Relaxed structures: Pb3Ge5

In Pb3Ge5, every Ge atom was replaced by C or Si. Each began in the structure of Pb3Ge5, and the atoms and the lattice relaxed within its symmetry.

Pb3Ge5 (P3m1), unstable to distortion according to a learned potential, relaxed in PBEsol (Quantum ESPRESSO):
{"group": "P3m1", "cell": {"a": 3.951, "c": 16.675}, "sites": [["Ge", "1a", 0, 0, 0.126], ["Ge", "1a", 0, 0, 0.5771], ["Ge", "1b", "1/3", "2/3", 0.1784], ["Ge", "1b", "1/3", "2/3", 0.3252], ["Ge", "1c", "2/3", "1/3", 0.6278], ["Pb", "1a", 0, 0, 0.4116], ["Pb", "1a", 0, 0, 0.9559], ["Pb", "1c", "2/3", "1/3", 0.7978]]}

Pb3Si5 (P3m1), held on the lattice of Pb3Ge5, relaxed in PBEsol (Quantum ESPRESSO):
{"group": "P3m1", "cell": {"a": 3.951, "c": 16.68}, "sites": [["Pb", "1a", 0, 0, 0.4076], ["Pb", "1a", 0, 0, 0.9714], ["Pb", "1c", "2/3", "1/3", 0.7837], ["Si", "1a", 0, 0, 0.1395], ["Si", "1a", 0, 0, 0.5717], ["Si", "1b", "1/3", "2/3", 0.1847], ["Si", "1b", "1/3", "2/3", 0.3265], ["Si", "1c", "2/3", "1/3", 0.6149]]}
